Tetragonal MnRh4 from first principles

This crystal was built from CrRh4 (I4/m) by replacing Cr by Mn.

Our DFT code relaxed the cell in r2SCAN, with our DFT code's soft PAW datasets, plane waves to 500 eV, Gaussian smearing of 0.1 eV. A copy was also relaxed with PBEsol (our DFT code) and the machine-learned potential PET-OMat-S.

Computing times, on virtual CPUs of a shared AMD EPYC server
Method | k-points | One run
r2SCAN (our DFT code) | 10×10×10 | 1.8 min on 1 CPU
PBEsol (our DFT code) | 10×10×10 | 58 s on 1 CPU
r2SCAN+SOC (VASP) | 10×10×10 | not given
r2SCAN (our DFT code, second run) | 10×10×10 | 67 s on 1 CPU
rMS-RPBEl (VASP) | 10×10×10 | not given
PET-OMat-S | n/a | under 1 s on 1 CPU
One run is the wall time to compute the 5-atom cell from scratch, at fixed geometry with those k-points, plus any analysis of its bands, orbitals and charges, which differs between methods.

r2SCAN tends to overstate a metal's moments. The formation energy's elemental references include antiferromagnetic fcc Mn. The density of states is a broadened average over interpolated bands, and can be 20% or more from the value at the Fermi level itself. Bulk MnRh4 was computed with parallel spins. At its relaxed geometry under PBEsol, the lower of two antiparallel starts ends about 65 meV per magnetic atom lower, so the moment, gap and stability given are not the ground state's. That test may not hold for r2SCAN, which finds much larger moments.

The crystal is tetragonal (I4/m). Its primitive cell in extended XYZ format, in Å:
5
Lattice="-3.0002 -1.9123 3.0002 3.0002 -1.9123 -3.0002 3.0002 1.9123 3.0002" pbc="T T T"
Mn 0 0 0
Rh 2.39 0 1.186
Rh 0.61 -1.912 1.815
Rh 1.186 0 3.611
Rh 1.815 -1.912 -0.61

Property | r2SCAN | PBEsol | PET-OMat-S
Formation energy (eV/atom) | −0.162 | −0.060 | −0.087
Spin moment per atom (μB) | 0.65 | 0.55 | n/a
Volume per atom (Å³) | 13.77 | 13.26 | 13.84
Bulk modulus (GPa) | n/a | 245 | 156
Density of states at E_F (states/eV per atom) | 0.99 | 1.15 | n/a
Shear modulus (GPa) | n/a | 142 | 111

It has no band gap in r2SCAN, and the states at the Fermi level are mainly Rh d. The hybrid HSE06 in our DFT code has no result, as its electronic state failed the program's own checks.

At 0 K, r2SCAN finds no imaginary vibration at the zone centre.